Li2Gd2Fe5Cu3 (Pmmm)

The starting structure is that of La2Ni5Cu5 (Pmmm), with La replaced by Gd, the Cu on one of its sites replaced by Li, and Ni replaced by Fe.

Method
VASP relaxed the atoms and the lattice in PBE+U, with PBE PAW potentials (Li_sv, Fe_pv, Cu, Gd), a 520 eV cutoff, Gaussian smearing of 0.1 eV, U = 6 eV on Gd f and 6×6×3 k-points along the computed cell's own vectors. The spins are collinear and spin–orbit coupling is left out, so no moment has an orbital part. An atom's moment is the part within a sphere round it, so the atoms' moments needn't add up to the cell's. In a test, such moments on V to Ni lay typically 0.2 to 0.4 μB from measured ordered moments. In a test, a search of spin orders like the one below ended with antiparallel spins for three in four known antiferromagnets, and with parallel ones for seven in eight ferromagnets.

Computing times, on virtual CPUs of a shared Intel Xeon server
Method | k-points | Work | Runs | Total CPU time
PBE+U (VASP) | 6×6×3 | 1 cell of 12 atoms, relaxed | 5 | 12 h
A total includes any relaxation, mostly from another method's geometry, and further runs for band edges, spin states, other properties or references, whose cells and meshes can differ.

The PBE+U formation energy is against the pure elements, each relaxed by the same method, and has no fitted corrections. In a test on known compounds, such values lay typically 0.05 eV per atom from measured enthalpies, and over 0.18 in one case of ten.

Results
Property | Method and value
Net spin moment of the 12-atom cell | PBE+U gives 4.18 μB
Formation energy | PBE+U gives 0.078 eV/atom
Volume | PBE+U gives 15.11 Å³ per atom

In PBE+U the state given has antiparallel spins that don't cancel, and no gap or one of under 0.1 eV. Its spins started with sizes of 3 μB on Fe and 7 μB on Gd. The crystal was first relaxed from a start with the spin of Gd opposed to those of the 3d metals, and two other patterns of signs were then tried at that geometry. The first state is the one given. The nearest other had parallel spins, with a net moment of 24.71 μB for this cell, and lay 74 meV per atom of Fe or Gd above it. An order that wasn't tried may lie lower. The relaxation kept the symmetry of the atoms and their starting spins. Any distortions of under 0.02 Å were then averaged out.

As the formation energy is positive, the crystal is unstable against its elements in this method.

Structure
The crystal is orthorhombic, Pmmm (No. 47), with a = 4.154 Å, b = 4.976 Å, c = 8.772 Å. These and the sites are of the conventional cell, and the computed one has 12 atoms.

Element | Site | Position | Spin moment in PBE+U (μB)
Li | 2r | 0, 1/2, 0.3284 | 0.02
Fe | 1b | 1/2, 0, 0 | −2.16
Fe | 4v | 1/2, 0.2435, 0.2425 | −2.36
Cu | 2q | 0, 0, 0.1656 | −0.02
Cu | 1h | 1/2, 1/2, 1/2 | −0.04
Gd | 1e | 0, 1/2, 0 | 7.11
Gd | 1c | 0, 0, 1/2 | 7.10